Relaxed structures: NbSe2

In NbSe2, one Nb atom in 8 was replaced by Ti, Fe or Mo. All runs used one cell of 24 atoms, in which the atoms and the lattice relaxed.

NbSe2 (P63/mmc), relaxed in r2SCAN+rVV10 (our DFT code):
{"group": "P6_3/mmc", "cell": {"a": 3.463, "c": 12.993}, "sites": [["Nb", "2d", "1/3", "2/3", 0.75], ["Se", "4f", "1/3", "2/3", 0.1219]]}

NbSe2 (P63/mmc), relaxed in vdW-DF3-opt2 (Quantum ESPRESSO):
{"group": "P6_3/mmc", "cell": {"a": 3.45, "c": 12.808}, "sites": [["Nb", "2c", "1/3", "2/3", 0.25], ["Se", "4f", "1/3", "2/3", 0.6189]]}

Ti substituting for Nb in NbSe2 (P63/mmc), 1 in 8, spin-polarized, relaxed in r2SCAN+rVV10 (our DFT code) (doubtful):
{"group": "P-6m2", "cell": {"a": 6.955, "c": 12.99}, "sites": [["Nb", "1f", "2/3", "1/3", 0.5], ["Nb", "3j", 0.0011, 0.5005, 0], ["Nb", "3k", 0.1667, 0.3333, 0.5], ["Se", "2g", 0, 0, 0.3715], ["Se", "2i", "2/3", "1/3", 0.1281], ["Se", "6n", 0, 0.5, 0.3715], ["Se", "6n", 0.1652, 0.3304, 0.1265], ["Ti", "1a", 0, 0, 0]]}

Ti substituting for Nb in NbSe2 (P63/mmc), 1 in 8, spin-polarized, relaxed in rVV10 (our DFT code) (doubtful: the cells may differ in a second way, such as a distortion that only some of them made, so their differences needn't come from the stated change):
{"group": "P-6m2", "cell": {"a": 7.031, "c": 12.927}, "sites": [["Nb", "1f", "2/3", "1/3", 0.5], ["Nb", "3j", 0.0126, 0.5063, 0], ["Nb", "3k", 0.167, 0.3341, 0.5], ["Se", "2g", 0, 0, 0.3696], ["Se", "2i", "2/3", "1/3", 0.1266], ["Se", "6n", 0.1645, 0.329, 0.1307], ["Se", "6n", 0.5001, 0.0002, 0.3691], ["Ti", "1a", 0, 0, 0]]}

Fe substituting for Nb in NbSe2 (P63/mmc), 1 in 8, spin-polarized, relaxed in r2SCAN+rVV10 (our DFT code) (doubtful):
{"group": "P-6m2", "cell": {"a": 6.895, "c": 12.928}, "sites": [["Fe", "1a", 0, 0, 0], ["Nb", "1f", "2/3", "1/3", 0.5], ["Nb", "3j", 0.5019, 0.0039, 0], ["Nb", "3k", 0.1666, 0.3333, 0.5], ["Se", "2g", 0, 0, 0.3705], ["Se", "2i", "2/3", "1/3", 0.1306], ["Se", "6n", 0.0003, 0.5002, 0.3702], ["Se", "6n", 0.1602, 0.3203, 0.1236]]}

Fe substituting for Nb in NbSe2 (P63/mmc), 1 in 8, spin-polarized, relaxed in rVV10 (our DFT code):
{"group": "P-6m2", "cell": {"a": 6.955, "c": 12.952}, "sites": [["Fe", "1a", 0, 0, 0], ["Nb", "1f", "2/3", "1/3", 0.5], ["Nb", "3j", 0.5022, 0.0044, 0], ["Nb", "3k", 0.1665, 0.3331, 0.5], ["Se", "2g", 0, 0, 0.3685], ["Se", "2i", "2/3", "1/3", 0.1327], ["Se", "6n", 0.0004, 0.5002, 0.3684], ["Se", "6n", 0.1593, 0.3187, 0.1251]]}

Mo substituting for Nb in NbSe2 (P63/mmc), 1 in 8, relaxed in r2SCAN+rVV10 (our DFT code):
{"group": "P-6m2", "cell": {"a": 6.897, "c": 12.946}, "sites": [["Mo", "1a", 0, 0, 0], ["Nb", "1f", "2/3", "1/3", 0.5], ["Nb", "3j", 0.5065, 0.0131, 0], ["Nb", "3k", 0.1607, 0.3213, 0.5], ["Se", "2g", 0, 0, 0.3667], ["Se", "2i", "2/3", "1/3", 0.1336], ["Se", "6n", 0.002, 0.501, 0.3728], ["Se", "6n", 0.1653, 0.3306, 0.1255]]}

Mo substituting for Nb in NbSe2 (P63/mmc), 1 in 8, relaxed in rVV10 (our DFT code):
{"group": "P-6m2", "cell": {"a": 6.985, "c": 12.94}, "sites": [["Mo", "1a", 0, 0, 0], ["Nb", "1f", "2/3", "1/3", 0.5], ["Nb", "3j", 0.5059, 0.0118, 0], ["Nb", "3k", 0.1623, 0.3246, 0.5], ["Se", "2g", 0, 0, 0.3655], ["Se", "2i", "2/3", "1/3", 0.1353], ["Se", "6n", 0.0016, 0.5008, 0.37], ["Se", "6n", 0.1655, 0.3309, 0.1279]]}

Mo substituting for Nb in NbSe2 (P63/mmc), 1 in 8, relaxed in vdW-DF3-opt2 (Quantum ESPRESSO):
{"group": "P-6m2", "cell": {"a": 6.866, "c": 12.785}, "sites": [["Mo", "1a", 0, 0, 0], ["Nb", "1f", "2/3", "1/3", 0.5], ["Nb", "3j", 0.5055, 0.011, 0], ["Nb", "3k", 0.1628, 0.3255, 0.5], ["Se", "2g", 0, 0, 0.365], ["Se", "2i", "2/3", "1/3", 0.1357], ["Se", "6n", 0.0014, 0.5007, 0.3694], ["Se", "6n", 0.1652, 0.3305, 0.1285]]}
